Relaxed structures: VPd3Au12

One point defect at a time was put into VPd3Au12: V-on-Au antisite (site 2 of 5); Pd-on-Au antisite (site 2 of 5); V interstitial. The perfect cell has 32 atoms. Its lattice was held, and the atoms relaxed.

VPd3Au12 (P4/mmm), spin-polarized, relaxed in r2SCAN:
{"group": "P4/mmm", "cell": {"a": 4.086, "c": 16.154}, "sites": [["Au", "1c", 0.5, 0.5, 0], ["Au", "1d", 0.5, 0.5, 0.5], ["Au", "2h", 0.5, 0.5, 0.2505], ["Au", "4i", 0, 0.5, 0.1245], ["Au", "4i", 0, 0.5, 0.3753], ["Pd", "1b", 0, 0, 0.5], ["Pd", "2g", 0, 0, 0.2505], ["V", "1a", 0, 0, 0]]}

VPd3Au12 (P4/mmm), spin-polarized, relaxed in PBEsol:
{"group": "P4/mmm", "cell": {"a": 4.047, "c": 15.966}, "sites": [["Au", "1c", 0.5, 0.5, 0], ["Au", "1d", 0.5, 0.5, 0.5], ["Au", "2h", 0.5, 0.5, 0.2502], ["Au", "4i", 0, 0.5, 0.1239], ["Au", "4i", 0, 0.5, 0.3751], ["Pd", "1b", 0, 0, 0.5], ["Pd", "2g", 0, 0, 0.2502], ["V", "1a", 0, 0, 0]]}

A neutral V-on-Au antisite (site 2 of 5) in VPd3Au12 (P4/mmm), 32-atom cell, spin-polarized, relaxed in r2SCAN:
{"group": "I4/mmm", "cell": {"a": 5.779, "c": 32.308}, "sites": [["Au", "2a", 0, 0, 0], ["Au", "4e", 0, 0, 0.1242], ["Au", "4e", 0, 0, 0.2499], ["Au", "4e", 0, 0, 0.3753], ["Au", "16m", 0.2471, 0.2471, 0.4389], ["Au", "16m", 0.2499, 0.2499, 0.1875], ["Pd", "4c", 0, 0.5, 0], ["Pd", "8g", 0, 0.5, 0.1236], ["V", "2b", 0, 0, 0.5], ["V", "4d", 0, 0.5, 0.25]]}

A neutral V-on-Au antisite (site 2 of 5) in VPd3Au12 (P4/mmm), 32-atom cell, spin-polarized, relaxed in PBEsol:
{"group": "I4/mmm", "cell": {"a": 5.723, "c": 31.932}, "sites": [["Au", "2a", 0, 0, 0], ["Au", "4e", 0, 0, 0.1242], ["Au", "4e", 0, 0, 0.2501], ["Au", "4e", 0, 0, 0.375], ["Au", "16m", 0.2468, 0.2468, 0.4388], ["Au", "16m", 0.2496, 0.2496, 0.1878], ["Pd", "4c", 0, 0.5, 0], ["Pd", "8g", 0, 0.5, 0.1238], ["V", "2b", 0, 0, 0.5], ["V", "4d", 0, 0.5, 0.25]]}

A neutral Pd-on-Au antisite (site 2 of 5) in VPd3Au12 (P4/mmm), 32-atom cell, spin-polarized, relaxed in r2SCAN:
{"group": "I4/mmm", "cell": {"a": 5.779, "c": 32.308}, "sites": [["Au", "2a", 0, 0, 0], ["Au", "4e", 0, 0, 0.1237], ["Au", "4e", 0, 0, 0.25], ["Au", "4e", 0, 0, 0.3757], ["Au", "16m", 0.2483, 0.2483, 0.4387], ["Au", "16m", 0.2499, 0.2499, 0.1875], ["Pd", "2b", 0, 0, 0.5], ["Pd", "4c", 0, 0.5, 0], ["Pd", "8g", 0, 0.5, 0.124], ["V", "4d", 0, 0.5, 0.25]]}

A neutral Pd-on-Au antisite (site 2 of 5) in VPd3Au12 (P4/mmm), 32-atom cell, spin-polarized, relaxed in PBEsol:
{"group": "I4/mmm", "cell": {"a": 5.723, "c": 31.932}, "sites": [["Au", "2a", 0, 0, 0], ["Au", "4e", 0, 0, 0.124], ["Au", "4e", 0, 0, 0.25], ["Au", "4e", 0, 0, 0.3755], ["Au", "16m", 0.2484, 0.2484, 0.4385], ["Au", "16m", 0.2499, 0.2499, 0.1877], ["Pd", "2b", 0, 0, 0.5], ["Pd", "4c", 0, 0.5, 0], ["Pd", "8g", 0, 0.5, 0.1243], ["V", "4d", 0, 0.5, 0.25]]}

A neutral V interstitial in VPd3Au12 (P4/mmm), 32-atom cell, spin-polarized, relaxed in r2SCAN (doubtful: the pseudopotential, basis or grid may have caused an error):
33
Lattice="-4.0861 4.0861 0 -4.0861 -4.0861 0 0 4.0861 16.154" pbc="T T T"
Au -5.898 -1.837 0.178
Au -5.898 1.882 0.178
V -7.768 0.023 0.497
Au -1.877 0.023 2.012
Au -3.875 -1.942 2.143
Au -3.875 1.988 2.143
Au -5.879 0.023 2.313
Au -1.928 2.014 4.141
Au -6.014 2.117 4.141
Pd -4.013 4.109 4.055
Pd -3.944 0.023 4.194
Au -6.135 0.023 6.041
Au -4.065 -2.043 6.093
Au -2.008 0.023 6.138
Au -4.065 2.088 6.093
Pd -4.184 0.023 8.005
Au -6.203 2.032 8.047
Au -2.117 2.1 8.047
Pd -4.14 4.109 8.086
Au -6.323 4.109 9.925
Au -4.254 2.033 10.003
Au -4.254 6.185 10.003
Au -2.186 4.109 10.079
Pd -4.415 4.109 11.856
Au -2.287 1.963 11.964
Au -6.373 2.168 11.964
Pd -4.295 0.023 12.076
Au -2.499 4.109 13.629
Au -4.362 2.16 13.991
Au -4.362 6.058 13.991
Au -6.453 4.109 14.193
V -0.852 4.109 15.428
V -3.841 4.109 16.08

A neutral V interstitial in VPd3Au12 (P4/mmm), 32-atom cell, spin-polarized, relaxed in PBEsol (doubtful: the pseudopotential, basis or grid may have caused an error):
33
Lattice="-4.0467 4.0467 0 -4.0467 -4.0467 0 0 4.0467 15.9658" pbc="T T T"
Au -5.874 -1.823 0.159
Au -5.874 1.868 0.159
V -7.702 0.022 0.526
Au -1.882 0.022 1.984
Au -3.862 -1.916 2.109
Au -3.862 1.961 2.109
Au -5.825 0.022 2.277
Pd -3.981 4.069 3.999
Pd -3.917 0.022 4.149
Au -1.925 1.997 4.085
Au -5.971 2.095 4.085
Au -4.031 -2.025 6.019
Au -6.079 0.022 5.971
Au -4.031 2.07 6.019
Au -1.99 0.022 6.065
Pd -4.139 0.022 7.911
Au -6.14 2.013 7.953
Au -2.093 2.078 7.953
Pd -4.098 4.069 7.993
Au -6.253 4.069 9.814
Au -4.201 2.013 9.89
Au -4.201 6.126 9.89
Au -2.156 4.069 9.961
Pd -4.357 4.069 11.721
Au -2.243 1.948 11.831
Au -6.29 2.143 11.831
Pd -4.241 0.022 11.938
Au -2.463 4.069 13.477
Au -4.29 2.136 13.845
Au -4.29 6.003 13.845
Au -6.359 4.069 14.024
V -0.842 4.069 15.241
V -3.824 4.069 15.898
